Relaxed structures: HfZr5N6

In HfZr5N6, one Zr atom in 20 (site 1 of 3) was replaced by Sc, Mo or Pb. All runs used one cell of 48 atoms, in which the atoms and the lattice relaxed.

HfZr5N6 (P-6m2), relaxed in r2SCAN:
{"group": "P-6m2", "cell": {"a": 3.178, "c": 16.439}, "sites": [["Hf", "1d", "1/3", "2/3", 0.5], ["N", "2g", 0, 0, 0.0835], ["N", "2g", 0, 0, 0.2507], ["N", "2g", 0, 0, 0.4185], ["Zr", "1e", "2/3", "1/3", 0], ["Zr", "2h", "1/3", "2/3", 0.167], ["Zr", "2i", "2/3", "1/3", 0.334]]}

HfZr5N6 (P-6m2), relaxed in r2SCAN+SOC:
{"group": "P-6m2", "cell": {"a": 3.178, "c": 16.438}, "sites": [["Hf", "1c", "1/3", "2/3", 0], ["N", "2g", 0, 0, 0.0815], ["N", "2g", 0, 0, 0.2492], ["N", "2g", 0, 0, 0.4164], ["Zr", "1f", "2/3", "1/3", 0.5], ["Zr", "2h", "1/3", "2/3", 0.333], ["Zr", "2i", "2/3", "1/3", 0.166]]}

HfZr5N6 (P-6m2), relaxed in HSE06:
{"group": "P-6m2", "cell": {"a": 3.168, "c": 16.325}, "sites": [["Hf", "1c", "1/3", "2/3", 0], ["N", "2g", 0, 0, 0.082], ["N", "2g", 0, 0, 0.2495], ["N", "2g", 0, 0, 0.4165], ["Zr", "1f", "2/3", "1/3", 0.5], ["Zr", "2h", "1/3", "2/3", 0.3331], ["Zr", "2i", "2/3", "1/3", 0.1663]]}

HfZr5N6 (P-6m2), relaxed in HSE12:
{"group": "P-6m2", "cell": {"a": 3.167, "c": 16.299}, "sites": [["Hf", "1f", "2/3", "1/3", 0.5], ["N", "2g", 0, 0, 0.0835], ["N", "2g", 0, 0, 0.2504], ["N", "2g", 0, 0, 0.4179], ["Zr", "1c", "1/3", "2/3", 0], ["Zr", "2h", "1/3", "2/3", 0.3337], ["Zr", "2i", "2/3", "1/3", 0.1669]]}

Sc substituting for Zr (site 1 of 3) in HfZr5N6 (P-6m2), 1 in 20, relaxed in r2SCAN:
{"group": "P3m1", "cell": {"a": 6.352, "c": 16.426}, "sites": [["Hf", "1b", "1/3", "2/3", 0.4166], ["Hf", "3d", 0.3323, 0.1662, 0.4159], ["N", "1c", "2/3", "1/3", 0.0003], ["N", "1c", "2/3", "1/3", 0.168], ["N", "1c", "2/3", "1/3", 0.3345], ["N", "1c", "2/3", "1/3", 0.498], ["N", "1c", "2/3", "1/3", 0.6658], ["N", "1c", "2/3", "1/3", 0.8332], ["N", "3d", 0.1665, 0.3329, 0.0003], ["N", "3d", 0.1666, 0.3332, 0.335], ["N", "3d", 0.1666, 0.3332, 0.4982], ["N", "3d", 0.1666, 0.3333, 0.6659], ["N", "3d", 0.1667, 0.3334, 0.8332], ["N", "3d", 0.1668, 0.3336, 0.1676], ["Sc", "1a", 0, 0, 0.2505], ["Zr", "1a", 0, 0, 0.5821], ["Zr", "1a", 0, 0, 0.917], ["Zr", "1b", "1/3", "2/3", 0.0838], ["Zr", "1b", "1/3", "2/3", 0.7497], ["Zr", "3d", 0, 0.5, 0.9169], ["Zr", "3d", 0, 0.5, 0.5822], ["Zr", "3d", 0.0028, 0.5014, 0.2505], ["Zr", "3d", 0.3324, 0.1662, 0.0847], ["Zr", "3d", 0.3332, 0.1666, 0.7497]]}

Sc substituting for Zr (site 1 of 3) in HfZr5N6 (P-6m2), 1 in 20, relaxed in PBEsol:
{"group": "P3m1", "cell": {"a": 6.31, "c": 16.287}, "sites": [["Hf", "1b", "1/3", "2/3", 0.4166], ["Hf", "3d", 0.3324, 0.1662, 0.4158], ["N", "1c", "2/3", "1/3", 0.0003], ["N", "1c", "2/3", "1/3", 0.1678], ["N", "1c", "2/3", "1/3", 0.3343], ["N", "1c", "2/3", "1/3", 0.4982], ["N", "1c", "2/3", "1/3", 0.6659], ["N", "1c", "2/3", "1/3", 0.8332], ["N", "3d", 0.1665, 0.3329, 0.0003], ["N", "3d", 0.1666, 0.3332, 0.4984], ["N", "3d", 0.1667, 0.3333, 0.3348], ["N", "3d", 0.1667, 0.3333, 0.666], ["N", "3d", 0.1667, 0.3334, 0.8332], ["N", "3d", 0.1669, 0.3337, 0.1674], ["Sc", "1a", 0, 0, 0.2505], ["Zr", "1a", 0, 0, 0.5823], ["Zr", "1a", 0, 0, 0.917], ["Zr", "1b", "1/3", "2/3", 0.0837], ["Zr", "1b", "1/3", "2/3", 0.7497], ["Zr", "3d", 0.0022, 0.5011, 0.2505], ["Zr", "3d", 0.3325, 0.1662, 0.0846], ["Zr", "3d", 0.3333, 0.1666, 0.7498], ["Zr", "3d", 0.5, 0, 0.5824], ["Zr", "3d", 0.5, 0.0001, 0.917]]}

Sc substituting for Zr (site 1 of 3) in HfZr5N6 (P-6m2), 1 in 20, relaxed in HSE06:
{"group": "P3m1", "cell": {"a": 6.333, "c": 16.315}, "sites": [["Hf", "1b", "1/3", "2/3", 0.4168], ["Hf", "3d", 0.3324, 0.1662, 0.416], ["N", "1c", "2/3", "1/3", 0.0001], ["N", "1c", "2/3", "1/3", 0.1676], ["N", "1c", "2/3", "1/3", 0.3341], ["N", "1c", "2/3", "1/3", 0.4987], ["N", "1c", "2/3", "1/3", 0.6661], ["N", "1c", "2/3", "1/3", 0.8332], ["N", "3d", 0.1664, 0.3329, 0.0001], ["N", "3d", 0.1666, 0.3331, 0.3346], ["N", "3d", 0.1666, 0.3332, 0.4988], ["N", "3d", 0.1666, 0.3332, 0.6661], ["N", "3d", 0.1667, 0.3334, 0.8332], ["N", "3d", 0.1668, 0.3335, 0.1672], ["Sc", "1a", 0, 0, 0.2501], ["Zr", "1a", 0, 0, 0.5824], ["Zr", "1a", 0, 0, 0.917], ["Zr", "1b", "1/3", "2/3", 0.0835], ["Zr", "1b", "1/3", "2/3", 0.7499], ["Zr", "3d", 0.0002, 0.5001, 0.9169], ["Zr", "3d", 0.0002, 0.5001, 0.5825], ["Zr", "3d", 0.0028, 0.5014, 0.2502], ["Zr", "3d", 0.3325, 0.1663, 0.0845], ["Zr", "3d", 0.3332, 0.1666, 0.7499]]}

Sc substituting for Zr (site 1 of 3) in HfZr5N6 (P-6m2), 1 in 20, relaxed in HSE12:
{"group": "P3m1", "cell": {"a": 6.328, "c": 16.293}, "sites": [["Hf", "1b", "1/3", "2/3", 0.4168], ["Hf", "3d", 0.3325, 0.1662, 0.416], ["N", "1c", "2/3", "1/3", 0], ["N", "1c", "2/3", "1/3", 0.1676], ["N", "1c", "2/3", "1/3", 0.334], ["N", "1c", "2/3", "1/3", 0.4987], ["N", "1c", "2/3", "1/3", 0.6661], ["N", "1c", "2/3", "1/3", 0.8332], ["N", "3d", 0.1664, 0.3328, 0.0001], ["N", "3d", 0.1665, 0.3329, 0.3346], ["N", "3d", 0.1666, 0.3331, 0.6662], ["N", "3d", 0.1666, 0.3331, 0.4988], ["N", "3d", 0.1667, 0.3333, 0.1672], ["N", "3d", 0.1667, 0.3333, 0.8332], ["Sc", "1a", 0, 0, 0.2501], ["Zr", "1a", 0, 0, 0.5824], ["Zr", "1a", 0, 0, 0.9169], ["Zr", "1b", "1/3", "2/3", 0.0835], ["Zr", "1b", "1/3", "2/3", 0.7499], ["Zr", "3d", 0.0003, 0.5002, 0.9169], ["Zr", "3d", 0.0003, 0.5002, 0.5825], ["Zr", "3d", 0.003, 0.5015, 0.2501], ["Zr", "3d", 0.3325, 0.1663, 0.0845], ["Zr", "3d", 0.3333, 0.1666, 0.7499]]}

Mo substituting for Zr (site 1 of 3) in HfZr5N6 (P-6m2), 1 in 20, relaxed in r2SCAN:
{"group": "P3m1", "cell": {"a": 6.328, "c": 16.45}, "sites": [["Hf", "1b", "1/3", "2/3", 0.417], ["Hf", "3d", 0.3322, 0.1661, 0.417], ["Mo", "1a", 0, 0, 0.2506], ["N", "1c", "2/3", "1/3", 0.0006], ["N", "1c", "2/3", "1/3", 0.1682], ["N", "1c", "2/3", "1/3", 0.3344], ["N", "1c", "2/3", "1/3", 0.4976], ["N", "1c", "2/3", "1/3", 0.6658], ["N", "1c", "2/3", "1/3", 0.8331], ["N", "3d", 0.1636, 0.3272, 0.3342], ["N", "3d", 0.1639, 0.3277, 0.1686], ["N", "3d", 0.1666, 0.3333, 0.6656], ["N", "3d", 0.1668, 0.3336, 0.8333], ["N", "3d", 0.1676, 0.3351, 0.0004], ["N", "3d", 0.1677, 0.3355, 0.4979], ["Zr", "1a", 0, 0, 0.5823], ["Zr", "1a", 0, 0, 0.9169], ["Zr", "1b", "1/3", "2/3", 0.0834], ["Zr", "1b", "1/3", "2/3", 0.7496], ["Zr", "3d", 0.3322, 0.1661, 0.0833], ["Zr", "3d", 0.3332, 0.1666, 0.7497], ["Zr", "3d", 0.5002, 0.0004, 0.9172], ["Zr", "3d", 0.5003, 0.0005, 0.2508], ["Zr", "3d", 0.5003, 0.0005, 0.5822]]}

Mo substituting for Zr (site 1 of 3) in HfZr5N6 (P-6m2), 1 in 20, relaxed in PBEsol:
{"group": "P3m1", "cell": {"a": 6.286, "c": 16.305}, "sites": [["Hf", "1b", "1/3", "2/3", 0.4166], ["Hf", "3d", 0.3325, 0.1662, 0.4169], ["Mo", "1a", 0, 0, 0.2504], ["N", "1c", "2/3", "1/3", 0.0007], ["N", "1c", "2/3", "1/3", 0.168], ["N", "1c", "2/3", "1/3", 0.3343], ["N", "1c", "2/3", "1/3", 0.4979], ["N", "1c", "2/3", "1/3", 0.6658], ["N", "1c", "2/3", "1/3", 0.8331], ["N", "3d", 0.1628, 0.3256, 0.3334], ["N", "3d", 0.1631, 0.3262, 0.1689], ["N", "3d", 0.1666, 0.3332, 0.6657], ["N", "3d", 0.1667, 0.3334, 0.8333], ["N", "3d", 0.1676, 0.3351, 0.0006], ["N", "3d", 0.1677, 0.3355, 0.498], ["Zr", "1a", 0, 0, 0.5824], ["Zr", "1a", 0, 0, 0.9169], ["Zr", "1b", "1/3", "2/3", 0.0839], ["Zr", "1b", "1/3", "2/3", 0.7496], ["Zr", "3d", 0.3325, 0.1662, 0.0834], ["Zr", "3d", 0.3333, 0.1666, 0.7497], ["Zr", "3d", 0.5002, 0.0003, 0.9172], ["Zr", "3d", 0.5002, 0.0004, 0.5823], ["Zr", "3d", 0.5005, 0.0011, 0.2507]]}

Mo substituting for Zr (site 1 of 3) in HfZr5N6 (P-6m2), 1 in 20, relaxed in HSE06:
{"group": "P3m1", "cell": {"a": 6.306, "c": 16.338}, "sites": [["Hf", "1b", "1/3", "2/3", 0.417], ["Hf", "3d", 0.3318, 0.1659, 0.4171], ["Mo", "1a", 0, 0, 0.2503], ["N", "1c", "2/3", "1/3", 0.0005], ["N", "1c", "2/3", "1/3", 0.1679], ["N", "1c", "2/3", "1/3", 0.334], ["N", "1c", "2/3", "1/3", 0.4981], ["N", "1c", "2/3", "1/3", 0.6661], ["N", "1c", "2/3", "1/3", 0.8331], ["N", "3d", 0.164, 0.3281, 0.3339], ["N", "3d", 0.1642, 0.3285, 0.1681], ["N", "3d", 0.1668, 0.3335, 0.6659], ["N", "3d", 0.1669, 0.3338, 0.8334], ["N", "3d", 0.1678, 0.3355, 0.0002], ["N", "3d", 0.1679, 0.3358, 0.4986], ["Zr", "1a", 0, 0, 0.5827], ["Zr", "1a", 0, 0, 0.9169], ["Zr", "1b", "1/3", "2/3", 0.0833], ["Zr", "1b", "1/3", "2/3", 0.7497], ["Zr", "3d", 0.3317, 0.1658, 0.0831], ["Zr", "3d", 0.3328, 0.1664, 0.7498], ["Zr", "3d", 0.5003, 0.0007, 0.9173], ["Zr", "3d", 0.5004, 0.0007, 0.2504], ["Zr", "3d", 0.5004, 0.0007, 0.5824]]}

Mo substituting for Zr (site 1 of 3) in HfZr5N6 (P-6m2), 1 in 20, relaxed in HSE12:
{"group": "P3m1", "cell": {"a": 6.301, "c": 16.319}, "sites": [["Hf", "1b", "1/3", "2/3", 0.417], ["Hf", "3d", 0.3314, 0.1657, 0.4172], ["Mo", "1a", 0, 0, 0.2503], ["N", "1c", "2/3", "1/3", 0.0005], ["N", "1c", "2/3", "1/3", 0.1678], ["N", "1c", "2/3", "1/3", 0.334], ["N", "1c", "2/3", "1/3", 0.4981], ["N", "1c", "2/3", "1/3", 0.6661], ["N", "1c", "2/3", "1/3", 0.8331], ["N", "3d", 0.1644, 0.3287, 0.334], ["N", "3d", 0.1646, 0.3291, 0.1679], ["N", "3d", 0.1669, 0.3337, 0.6659], ["N", "3d", 0.167, 0.3341, 0.8335], ["N", "3d", 0.168, 0.3359, 0.0001], ["N", "3d", 0.1681, 0.3362, 0.4987], ["Zr", "1a", 0, 0, 0.5826], ["Zr", "1a", 0, 0, 0.9169], ["Zr", "1b", "1/3", "2/3", 0.0832], ["Zr", "1b", "1/3", "2/3", 0.7498], ["Zr", "3d", 0.3312, 0.1656, 0.083], ["Zr", "3d", 0.3324, 0.1662, 0.7498], ["Zr", "3d", 0.5004, 0.0007, 0.2504], ["Zr", "3d", 0.5004, 0.0008, 0.9173], ["Zr", "3d", 0.5004, 0.0009, 0.5824]]}

Pb substituting for Zr (site 1 of 3) in HfZr5N6 (P-6m2), 1 in 20, relaxed in r2SCAN:
{"group": "P3m1", "cell": {"a": 6.387, "c": 16.548}, "sites": [["Hf", "1b", "1/3", "2/3", 0.4221], ["Hf", "3d", 0.3315, 0.1658, 0.4188], ["N", "1c", "2/3", "1/3", 0.167], ["N", "1c", "2/3", "1/3", 0.3356], ["N", "1c", "2/3", "1/3", 0.4994], ["N", "1c", "2/3", "1/3", 0.6666], ["N", "1c", "2/3", "1/3", 0.8324], ["N", "1c", "2/3", "1/3", 0.9986], ["N", "3d", 0.1653, 0.3306, 0.9974], ["N", "3d", 0.1654, 0.3308, 0.5013], ["N", "3d", 0.1668, 0.3337, 0.6668], ["N", "3d", 0.167, 0.334, 0.8324], ["N", "3d", 0.1785, 0.3571, 0.3417], ["N", "3d", 0.1794, 0.3588, 0.1609], ["Pb", "1a", 0, 0, 0.2495], ["Zr", "1a", 0, 0, 0.5838], ["Zr", "1a", 0, 0, 0.9155], ["Zr", "1b", "1/3", "2/3", 0.0781], ["Zr", "1b", "1/3", "2/3", 0.7497], ["Zr", "3d", 0.0071, 0.5036, 0.2503], ["Zr", "3d", 0.3319, 0.166, 0.0818], ["Zr", "3d", 0.3327, 0.1663, 0.7498], ["Zr", "3d", 0.5001, 0.0002, 0.5833], ["Zr", "3d", 0.5001, 0.0003, 0.9158]]}

Pb substituting for Zr (site 1 of 3) in HfZr5N6 (P-6m2), 1 in 20, relaxed in PBEsol:
{"group": "P3m1", "cell": {"a": 6.344, "c": 16.406}, "sites": [["Hf", "1b", "1/3", "2/3", 0.4227], ["Hf", "3d", 0.3326, 0.1663, 0.4187], ["N", "1c", "2/3", "1/3", 0.1671], ["N", "1c", "2/3", "1/3", 0.3352], ["N", "1c", "2/3", "1/3", 0.4997], ["N", "1c", "2/3", "1/3", 0.6665], ["N", "1c", "2/3", "1/3", 0.8325], ["N", "1c", "2/3", "1/3", 0.9987], ["N", "3d", 0.1651, 0.3301, 0.9975], ["N", "3d", 0.1652, 0.3304, 0.5015], ["N", "3d", 0.1668, 0.3336, 0.6669], ["N", "3d", 0.1669, 0.3338, 0.8325], ["N", "3d", 0.1783, 0.3566, 0.3413], ["N", "3d", 0.1791, 0.3583, 0.161], ["Pb", "1a", 0, 0, 0.2495], ["Zr", "1a", 0, 0, 0.5838], ["Zr", "1a", 0, 0, 0.9156], ["Zr", "1b", "1/3", "2/3", 0.0775], ["Zr", "1b", "1/3", "2/3", 0.7498], ["Zr", "3d", 0.0068, 0.5034, 0.2503], ["Zr", "3d", 0.333, 0.1665, 0.7498], ["Zr", "3d", 0.333, 0.1665, 0.0818], ["Zr", "3d", 0.5001, 0.0002, 0.5835], ["Zr", "3d", 0.5001, 0.0003, 0.9158]]}

Pb substituting for Zr (site 1 of 3) in HfZr5N6 (P-6m2), 1 in 20, relaxed in r2SCAN+SOC:
{"group": "P3m1", "cell": {"a": 6.386, "c": 16.548}, "sites": [["Hf", "1b", "1/3", "2/3", 0.4222], ["Hf", "3d", 0.3314, 0.1657, 0.4188], ["N", "1c", "2/3", "1/3", 0.1671], ["N", "1c", "2/3", "1/3", 0.3357], ["N", "1c", "2/3", "1/3", 0.4993], ["N", "1c", "2/3", "1/3", 0.6665], ["N", "1c", "2/3", "1/3", 0.8323], ["N", "1c", "2/3", "1/3", 0.9986], ["N", "3d", 0.1653, 0.3305, 0.9974], ["N", "3d", 0.1654, 0.3308, 0.5013], ["N", "3d", 0.1669, 0.3337, 0.6668], ["N", "3d", 0.1671, 0.3341, 0.8324], ["N", "3d", 0.1788, 0.3576, 0.3419], ["N", "3d", 0.1796, 0.3593, 0.1608], ["Pb", "1a", 0, 0, 0.2494], ["Zr", "1a", 0, 0, 0.5838], ["Zr", "1a", 0, 0, 0.9154], ["Zr", "1b", "1/3", "2/3", 0.078], ["Zr", "1b", "1/3", "2/3", 0.7497], ["Zr", "3d", 0.0071, 0.5035, 0.2503], ["Zr", "3d", 0.3317, 0.1659, 0.0819], ["Zr", "3d", 0.3326, 0.1663, 0.7498], ["Zr", "3d", 0.5001, 0.0002, 0.5833], ["Zr", "3d", 0.5002, 0.0003, 0.9158]]}

Pb substituting for Zr (site 1 of 3) in HfZr5N6 (P-6m2), 1 in 20, relaxed in HSE06:
{"group": "P3m1", "cell": {"a": 6.366, "c": 16.437}, "sites": [["Hf", "1b", "1/3", "2/3", 0.4223], ["Hf", "3d", 0.3315, 0.1657, 0.4188], ["N", "1c", "2/3", "1/3", 0.1667], ["N", "1c", "2/3", "1/3", 0.3351], ["N", "1c", "2/3", "1/3", 0.4999], ["N", "1c", "2/3", "1/3", 0.6668], ["N", "1c", "2/3", "1/3", 0.8324], ["N", "1c", "2/3", "1/3", 0.9985], ["N", "3d", 0.1653, 0.3306, 0.9973], ["N", "3d", 0.1655, 0.331, 0.5018], ["N", "3d", 0.1668, 0.3337, 0.667], ["N", "3d", 0.1671, 0.3341, 0.8325], ["N", "3d", 0.1786, 0.3572, 0.3412], ["N", "3d", 0.1795, 0.3591, 0.1607], ["Pb", "1a", 0, 0, 0.2492], ["Zr", "1a", 0, 0, 0.584], ["Zr", "1a", 0, 0, 0.9154], ["Zr", "1b", "1/3", "2/3", 0.0779], ["Zr", "1b", "1/3", "2/3", 0.7499], ["Zr", "3d", 0.0072, 0.5036, 0.2499], ["Zr", "3d", 0.3317, 0.1658, 0.0818], ["Zr", "3d", 0.3325, 0.1662, 0.75], ["Zr", "3d", 0.5001, 0.0002, 0.5836], ["Zr", "3d", 0.5001, 0.0002, 0.9159]]}

Pb substituting for Zr (site 1 of 3) in HfZr5N6 (P-6m2), 1 in 20, relaxed in HSE12:
{"group": "P3m1", "cell": {"a": 6.361, "c": 16.418}, "sites": [["Hf", "1b", "1/3", "2/3", 0.4223], ["Hf", "3d", 0.3312, 0.1656, 0.4188], ["N", "1c", "2/3", "1/3", 0.1667], ["N", "1c", "2/3", "1/3", 0.3351], ["N", "1c", "2/3", "1/3", 0.4999], ["N", "1c", "2/3", "1/3", 0.6668], ["N", "1c", "2/3", "1/3", 0.8324], ["N", "1c", "2/3", "1/3", 0.9985], ["N", "3d", 0.1654, 0.3307, 0.9973], ["N", "3d", 0.1656, 0.3313, 0.5019], ["N", "3d", 0.1668, 0.3337, 0.667], ["N", "3d", 0.1671, 0.3343, 0.8326], ["N", "3d", 0.1786, 0.3572, 0.3412], ["N", "3d", 0.1796, 0.3592, 0.1607], ["Pb", "1a", 0, 0, 0.2492], ["Zr", "1a", 0, 0, 0.5839], ["Zr", "1a", 0, 0, 0.9154], ["Zr", "1b", "1/3", "2/3", 0.0779], ["Zr", "1b", "1/3", "2/3", 0.7499], ["Zr", "3d", 0.0074, 0.5037, 0.2499], ["Zr", "3d", 0.3313, 0.1657, 0.0819], ["Zr", "3d", 0.3322, 0.1661, 0.7501], ["Zr", "3d", 0.5001, 0.0002, 0.5836], ["Zr", "3d", 0.5001, 0.0002, 0.9158]]}
